Relaxed structures: La2Ni4CuSi3

In La2Ni4CuSi3, every Cu atom was replaced by Co, Pd or Au. Each began in the structure of La2Ni4CuSi3, and the atoms and the lattice relaxed within its symmetry.

La2Ni4CoSi3 (P-4m2), spin-polarized, relaxed in PBEsol (VASP):
{"group": "P-4m2", "cell": {"a": 4.04, "c": 9.54}, "sites": [["Co", "1c", 0.5, 0.5, 0.5], ["La", "2g", 0, 0.5, 0.2535], ["Ni", "1a", 0, 0, 0], ["Ni", "1b", 0.5, 0.5, 0], ["Ni", "2g", 0, 0.5, 0.6259], ["Si", "1d", 0, 0, 0.5], ["Si", "2g", 0, 0.5, 0.8774]]}

La2Ni4PdSi3 (P-4m2), relaxed in PBEsol (VASP):
{"group": "P-4m2", "cell": {"a": 4.039, "c": 9.816}, "sites": [["La", "2g", 0, 0.5, 0.2507], ["Ni", "1a", 0, 0, 0], ["Ni", "1b", 0.5, 0.5, 0], ["Ni", "2g", 0, 0.5, 0.6453], ["Pd", "1c", 0.5, 0.5, 0.5], ["Si", "1d", 0, 0, 0.5], ["Si", "2g", 0, 0.5, 0.883]]}

La2Ni4AuSi3 (P-4m2), relaxed in PBEsol (VASP):
{"group": "P-4m2", "cell": {"a": 4.105, "c": 9.688}, "sites": [["Au", "1c", 0.5, 0.5, 0.5], ["La", "2g", 0, 0.5, 0.2465], ["Ni", "1a", 0, 0, 0], ["Ni", "1b", 0.5, 0.5, 0], ["Ni", "2g", 0, 0.5, 0.646], ["Si", "1d", 0, 0, 0.5], ["Si", "2g", 0, 0.5, 0.8842]]}
